Ti2Rh8ZnIn3Ga2 (I4/mmm)

Ti2Rh8ZnIn3Ga2 was modelled from TiRh4Zn2Ga (P4/mmm) by replacing 75% of the Zn by In in an ordered pattern.

How was it computed?
r2SCAN: meta-GGA DFT (VASP), gave the structure
PBEsol: plane-wave DFT (VASP), relaxed for itself
PET-MAD-S 1.6: machine-learned potential, relaxed for itself

Computing times, on virtual CPUs of a shared Intel Xeon server
Method | k-points | One run
r2SCAN (VASP) | 6×6×6 | not given
r2SCAN (GPAW) | 6×6×6 | 7.7 min on 8 CPUs
PBEsol (VASP) | 6×6×6 | not given
PET-MAD-S 1.6 | n/a | under 1 s on 1 CPU
One run is the wall time to compute the 16-atom cell from scratch, at fixed geometry with those k-points, plus any analysis of its bands, orbitals and charges, which differs between methods.

The density of states is a broadened average over interpolated bands, and can be 20% or more from the value at the Fermi level itself.

Where are the atoms?
The crystal is tetragonal (I4/mmm). Its primitive cell in POSCAR format:
Ti2Rh8ZnIn3Ga2
1.0
-4.3153 4.3153 0
-4.3153 -4.3153 0
4.3153 0 6.3962
Ti In Zn Ga Rh
2 3 1 2 8
Direct
0.0006 0.0006 0.0011
0.4994 0.4994 0.9989
0.25 0.25 0.5
0 0.5 0
0.5 0 0
0.75 0.75 0.5
0.25 0.75 0.5
0.75 0.25 0.5
0.3846 0.8742 0.2588
0.8742 0.3846 0.2588
0.6258 0.1154 0.7412
0.1154 0.6258 0.7412
0.8742 0.8742 0.2588
0.3846 0.3846 0.2588
0.1154 0.1154 0.7412
0.6258 0.6258 0.7412

What does the calculation predict?
Property | Method and value
Formation energy (eV/atom) | r2SCAN gives −0.691, PBEsol gives −0.628, PET-MAD-S 1.6 gives −0.693
Volume per atom (Å³) | r2SCAN gives 14.89, PBEsol gives 14.64, PET-MAD-S 1.6 gives 14.90
Bulk modulus (GPa) | PET-MAD-S 1.6 gives 176
Density of states within 0.4 eV of E_F (states/eV per atom) | r2SCAN gives 0.42, PBEsol gives 0.45

It has no band gap in r2SCAN, and the states at the Fermi level are mainly Rh d.

What is known of its stability?
At 0 K, PET-MAD-S 1.6 finds no imaginary vibration in a supercell of 64 atoms. Its r2SCAN energy of mixing from TiRh4Zn2Ga and TiRh4In2Ga in the P4/mmm structure is −5 meV/atom.